Computed properties of Mo2SnS6 (P-3m1)

Mo2SnS6 was modelled from Zr2SnS6 (P-3m1; itself made from ZrS2 by substitution) by replacing Zr by Mo.

r2SCAN+rVV10: meta-GGA DFT (VASP), gave the structure

Computing times, on virtual CPUs of a shared Intel Xeon server
Method | k-points | One run
r2SCAN+rVV10 (VASP) | 11×11×2 | not given
r2SCAN (VASP) | 11×11×2 | not given
HSE06 (VASP) | 6×6×1 | not given
PBEsol+DMFT (w2dynamics) | 12×12×2 | 7.9 min on 8 CPUs
One run is the wall time to compute the 9-atom cell from scratch, at fixed geometry with those k-points, plus any analysis of its bands, orbitals and charges, which differs between methods. DMFT's k-points and times are for primitive cells, which can have fewer atoms, and one run covers its bands and all the iterations of its loop.

A machine-learned potential finds that this structure, once disturbed, distorts and gains at least 79 meV per atom. The formation energy's elemental references include the S8 molecule. The density of states is a broadened average over interpolated bands, and can be 20% or more from the value at the Fermi level itself.

The crystal is trigonal (P-3m1). Its primitive cell in POSCAR format:
Mo2SnS6
1.0
-1.6997 2.944 0
-1.6997 -2.944 0
0 0 17.5658
S Mo Sn
6 2 1
Direct
0.6667 0.3333 0.0783
0.3333 0.6667 0.9217
0.6667 0.3333 0.4115
0.3333 0.6667 0.2445
0.6667 0.3333 0.7555
0.3333 0.6667 0.5885
0 0 0.8386
0 0 0.1614
0 0 0.5

Formation energy (eV/atom): r2SCAN+rVV10 gives −0.615
Volume per atom (Å³): r2SCAN+rVV10 gives 19.53
Density of states at E_F (states/eV per atom): r2SCAN+rVV10 gives 0.27

It has no band gap in r2SCAN+rVV10, and the states at the Fermi level are mainly Mo d and S p. Dynamical mean-field theory (PBEsol+DMFT in w2dynamics; U = 3.2 eV and J = 0.53 eV on Mo d; a static U of 3 eV on S p) describes the paramagnet at 600 K. Such results depend on U and J, and some true Mott insulators stay metals. The paramagnet is a Fermi liquid. It has a mass enhancement of 1.2 and no large unscreened d moment.